Relaxed structures: ZrHfO4

In ZrHfO4, every O atom was replaced by S or Se. Each began in the structure of ZrHfO4, and the atoms and the lattice relaxed within its symmetry.

ZrHfS4 (P-4m2), unstable to distortion according to a learned potential, relaxed in PBE (VASP):
{"group": "P-4m2", "cell": {"a": 4.395, "c": 6.408}, "sites": [["Hf", "1c", 0.5, 0.5, 0.5], ["S", "2g", 0, 0.5, 0.3025], ["S", "2g", 0, 0.5, 0.799], ["Zr", "1a", 0, 0, 0]]}
